Relaxed structures: ThCoSn

In ThCoSn, a fraction x of the Sn atoms was replaced by Pb. Every composition used one cell of 9 atoms with 3 of these sites, and the atoms and the lattice relaxed.

Th3Co3Sn2Pb (Amm2), relaxed in PBEsol:
{"group": "Amm2", "cell": {"a": 4.029, "b": 12.58, "c": 7.353}, "sites": [["Co", "2b", 0.5, 0, 0.014], ["Co", "4d", 0, 0.1703, 0.4889], ["Pb", "2a", 0, 0, 0.749], ["Sn", "4d", 0, 0.1247, 0.1251], ["Th", "2b", 0.5, 0, 0.4101], ["Th", "4e", 0.5, 0.2098, 0.7995]]}

Th3Co3SnPb2 (Amm2), relaxed in PBEsol:
{"group": "Amm2", "cell": {"a": 4.022, "b": 12.836, "c": 7.327}, "sites": [["Co", "2b", 0.5, 0, 0.9858], ["Co", "4d", 0, 0.1621, 0.5117], ["Pb", "4d", 0, 0.1263, 0.1259], ["Sn", "2a", 0, 0, 0.7497], ["Th", "2b", 0.5, 0, 0.4163], ["Th", "4e", 0.5, 0.2021, 0.7864]]}

ThCoPb (P-62m), relaxed in PBEsol:
{"group": "P-62m", "cell": {"a": 7.413, "c": 4.023}, "sites": [["Co", "1b", 0, 0, 0.5], ["Co", "2c", "1/3", "2/3", 0], ["Pb", "3f", 0, 0.2533, 0], ["Th", "3g", 0, 0.5887, 0.5]]}
